Relaxed structures: FePd3

In FePd3, every Pd atom was replaced by Ir or Pt. Each began in the structure of FePd3, and the atoms and the lattice relaxed within its symmetry.

FePd3 (Pm-3m), spin-polarized, relaxed in PBE (VASP):
{"group": "Pm-3m", "cell": {"a": 3.888}, "sites": [["Fe", "1a", 0, 0, 0], ["Pd", "3c", 0, 0.5, 0.5]]}

FePd3 (Pm-3m), spin-polarized, relaxed in WC (Quantum ESPRESSO):
{"group": "Pm-3m", "cell": {"a": 3.838}, "sites": [["Fe", "1a", 0, 0, 0], ["Pd", "3c", 0, 0.5, 0.5]]}

FeIr3 (Pm-3m), spin-polarized, not the ground state, relaxed in PBE (VASP):
{"group": "Pm-3m", "cell": {"a": 3.826}, "sites": [["Fe", "1a", 0, 0, 0], ["Ir", "3c", 0, 0.5, 0.5]]}

FePt3 (Pm-3m), spin-polarized, not the ground state, relaxed in PBE (VASP):
{"group": "Pm-3m", "cell": {"a": 3.908}, "sites": [["Fe", "1a", 0, 0, 0], ["Pt", "3c", 0, 0.5, 0.5]]}

FePt3 (Pm-3m), spin-polarized, not the ground state, relaxed in WC (Quantum ESPRESSO):
{"group": "Pm-3m", "cell": {"a": 3.866}, "sites": [["Fe", "1a", 0, 0, 0], ["Pt", "3c", 0, 0.5, 0.5]]}
